HgPb4S5 (R-3m)

This crystal was derived from MgPb4S5 (R-3m) by replacing Mg by Hg.

We optimised the atoms and lattice with plane-wave r2SCAN in our DFT code, keeping the symmetry. For comparison we relaxed it with the hybrid HSE06 (our DFT code) and PBEsol (VASP).

Computing times, on virtual CPUs of a shared AMD EPYC server
Method | k-points | One run
r2SCAN (our DFT code) | 8×8×8 | 94 s on 1 CPU
r2SCAN (VASP) | 8×8×8 | not given
PBEsol (VASP) | 8×8×8 | not given
MS1 (VASP) | 8×8×8 | not given
r2SCAN+rVV10 (our DFT code) | 8×8×8 | 56 s on 1 CPU
HSE06 (our DFT code) | 8×8×8 | 63 s on 16 CPUs
PBE0 (our DFT code) | 4×4×4 | 71 s on 2 CPUs
One run is the wall time to compute the 10-atom cell from scratch, at fixed geometry with those k-points, plus any analysis of its bands, orbitals and charges, which differs between methods. Semilocal runs correct the energies, forces and stresses of PBE0 (our DFT code) for a coarse k-mesh, and a single run's time leaves them out.

A machine-learned potential finds that this structure, once disturbed, distorts and gains at least 35 meV per atom. Spin-orbit coupling is left out of the properties listed below, though the crystal holds Hg and Pb. The formation energy's elemental references include the S8 molecule.

The crystal is trigonal (R-3m). Its primitive cell in extended XYZ format, in Å:
10
Lattice="-4.1716 0 0 2.0858 -3.6127 0 2.0858 1.2042 16.863" pbc="T T T"
Hg 0 0 0
S 2.086 -1.204 8.432
S 0 0 4.942
S 0 -2.408 11.921
S 0 0 15.394
S 0 -2.408 1.469
Pb 0 0 10.179
Pb 0 -2.408 6.684
Pb -2.086 -1.204 3.194
Pb 2.086 -1.204 13.669

Hg has 6 S at 2.82 Å; Pb has 6 S at 2.96 to 2.98 Å.

Property | r2SCAN | HSE06 | PBEsol
Band gap (eV) | 0.82 | 1.01 | 0.42
Formation energy (eV/atom) | −0.561 | −0.454 | −0.444
Volume per atom (Å³) | 25.41 | 25.31 | 24.54
Harmonic-mean electron mass (m_e) | n/a | n/a | 0.168
Harmonic-mean hole mass (m_e) | 0.35 | 0.32 | 0.34

In r2SCAN the gap is nearly direct; the valence edge is mainly S p and Pb s. PBE0 typically makes a semiconductor's gap 0.5 eV too wide. The hybrid PBE0 in our DFT code disagrees on the band gap, giving 1.57 eV.

At 0 K, the machine-learned potential MACE-MPA-0 finds a vibration that is very soft or unstable.